Relaxed structures: NiAl

Films of NiAl with (110) faces were cut to different thicknesses. Each has the bulk's composition, and bare surfaces. The in-plane lattice was held at the bulk's, and all atoms relaxed.

The (110) surface of NiAl (Pm-3m), 6.1 Å film, relaxed in PBEsol (VASP):
6
Lattice="2.8619 0 0 0 4.0473 0 0 0 17.0474" pbc="T T F"
Al 1.431 0 6.408
Ni 0 2.024 6.617
Ni 0 0 8.524
Al 1.431 2.024 8.524
Ni 0 2.024 10.43
Al 1.431 0 10.639

The (110) surface of NiAl (Pm-3m), 10.1 Å film, relaxed in PBEsol (VASP):
10
Lattice="2.8619 0 0 0 4.0473 0 0 0 21.0947" pbc="T T F"
Al 1.431 0 6.416
Ni 0 2.024 6.604
Ni 0 0 8.537
Al 1.431 2.024 8.521
Al 1.431 0 10.547
Ni 0 2.024 10.547
Ni 0 0 12.557
Al 1.431 2.024 12.574
Ni 0 2.024 14.491
Al 1.431 0 14.679

The (110) surface of NiAl (Pm-3m), 14.2 Å film, relaxed in PBEsol (VASP):
14
Lattice="2.8619 0 0 0 4.0473 0 0 0 25.1421" pbc="T T F"
Al 1.431 0 6.413
Ni 0 2.024 6.601
Ni 0 0 8.538
Al 1.431 2.024 8.517
Ni 0 2.024 10.534
Al 1.431 0 10.552
Ni 0 0 12.571
Al 1.431 2.024 12.571
Al 1.431 0 14.591
Ni 0 2.024 14.608
Ni 0 0 16.604
Al 1.431 2.024 16.625
Ni 0 2.024 18.541
Al 1.431 0 18.73

The (110) surface of NiAl (Pm-3m), 18.2 Å film, relaxed in PBEsol (VASP):
18
Lattice="2.8619 0 0 0 4.0473 0 0 0 29.1894" pbc="T T F"
Al 1.431 0 6.422
Ni 0 2.024 6.608
Ni 0 0 8.539
Al 1.431 2.024 8.522
Ni 0 2.024 10.536
Al 1.431 0 10.553
Ni 0 0 12.573
Al 1.431 2.024 12.568
Al 1.431 0 14.595
Ni 0 2.024 14.595
Ni 0 0 16.616
Al 1.431 2.024 16.621
Al 1.431 0 18.637
Ni 0 2.024 18.653
Ni 0 0 20.65
Al 1.431 2.024 20.667
Ni 0 2.024 22.581
Al 1.431 0 22.768
